CoPt3Pd8Ni4 (R3m)

This crystal was modelled from CoPd2Ni (R3m; itself made from Pd by substitution) by replacing 75% of the Co by Pt in an ordered pattern. Its cell repeats the parent's along one axis only, so it is a superlattice, whose gap and energy can be far from those of a well-mixed alloy.

The geometry is from PBEsol (420 eV cutoff) under symmetry constraints. Values from the machine-learned potential MACE-MPA-0 follow a separate relaxation.

Computing times, on virtual CPUs of a shared Intel Xeon (Granite Rapids) server
Method | k-points | One run
PBEsol | 6×6×6 | 2.1 min on 12 CPUs
MACE-MPA-0 | n/a | under 1 s on 1 CPU
One run is the wall time to compute the 16-atom cell from scratch, at fixed geometry with those k-points, plus any analysis of its bands, orbitals and charges, which differs between methods.

In a related crystal, the spin moment per atom still moved on a denser k-mesh. Bulk CoPt3Pd8Ni4 was computed with parallel spins. At its relaxed geometry under PBEsol, one antiparallel start ends within 15 meV per magnetic atom, so the true order is left open.

data_CoPt3Pd8Ni4
_symmetry_space_group_name_H-M 'R3m'
_symmetry_Int_Tables_number 160
_cell_length_a 2.691
_cell_length_b 2.691
_cell_length_c 103.422
_cell_angle_alpha 90
_cell_angle_beta 90
_cell_angle_gamma 120
loop_
_atom_site_label
_atom_site_fract_x
_atom_site_fract_y
_atom_site_fract_z
Pt1 0 0 0.8136
Pt2 0 0 0.3115
Pt3 0 0 0.6891
Co1 0 0 0.1889
Ni1 0 0 0.7491
Ni2 0 0 0.2471
Ni3 0 0 0.5627
Ni4 0 0 0.0647
Pd1 0 0 0.0003
Pd2 0 0 0.5026
Pd3 0 0 0.6226
Pd4 0 0 0.1246
Pd5 0 0 0.9337
Pd6 0 0 0.4357
Pd7 0 0 0.8757
Pd8 0 0 0.3781

Formation energy (eV/atom): PBEsol gives 0.025, MACE-MPA-0 gives 0.032
Spin moment per atom (μB): PBEsol gives 0.40
Volume per atom (Å³): PBEsol gives 13.51, MACE-MPA-0 gives 14.23
Bulk modulus (GPa): MACE-MPA-0 gives 184

It has no band gap in PBEsol, and the states at the Fermi level are mainly Pd d and Ni d.

At 0 K, MACE-MPA-0 finds no imaginary vibration at the zone centre. In PBEsol it is unstable against its elements.